Relaxed structures: La3GdO6

In La3GdO6, every Gd atom was replaced by Sc, Y or Er. Each began in the structure of La3GdO6, and the atoms and the lattice relaxed within its symmetry.

La3ScO6 (P3m1), unstable to distortion according to a learned potential, relaxed in LDA (VASP):
{"group": "P3m1", "cell": {"a": 3.787, "c": 11.555}, "sites": [["La", "1a", 0, 0, 0.8705], ["La", "1c", "2/3", "1/3", 0.1318], ["La", "1c", "2/3", "1/3", 0.5979], ["O", "1a", 0, 0, 0.1997], ["O", "1a", 0, 0, 0.6669], ["O", "1b", "1/3", "2/3", 0.0148], ["O", "1b", "1/3", "2/3", 0.4851], ["O", "1c", "2/3", "1/3", 0.3435], ["O", "1c", "2/3", "1/3", 0.8193], ["Sc", "1a", 0, 0, 0.3705]]}

La3YO6 (P3m1), relaxed in LDA (VASP):
{"group": "P3m1", "cell": {"a": 3.823, "c": 11.773}, "sites": [["La", "1a", 0, 0, 0.8742], ["La", "1c", "2/3", "1/3", 0.127], ["La", "1c", "2/3", "1/3", 0.6105], ["O", "1a", 0, 0, 0.1881], ["O", "1a", 0, 0, 0.672], ["O", "1b", "1/3", "2/3", 0.0067], ["O", "1b", "1/3", "2/3", 0.4928], ["O", "1c", "2/3", "1/3", 0.3344], ["O", "1c", "2/3", "1/3", 0.8204], ["Y", "1a", 0, 0, 0.3739]]}

La3ScO6 (P3m1), held on the lattice of La3GdO6, relaxed in LDA (VASP):
{"group": "P3m1", "cell": {"a": 3.837, "c": 11.79}, "sites": [["La", "1a", 0, 0, 0.8679], ["La", "1c", "2/3", "1/3", 0.1322], ["La", "1c", "2/3", "1/3", 0.5979], ["O", "1a", 0, 0, 0.2003], ["O", "1a", 0, 0, 0.6671], ["O", "1b", "1/3", "2/3", 0.017], ["O", "1b", "1/3", "2/3", 0.4872], ["O", "1c", "2/3", "1/3", 0.3423], ["O", "1c", "2/3", "1/3", 0.8203], ["Sc", "1a", 0, 0, 0.3678]]}
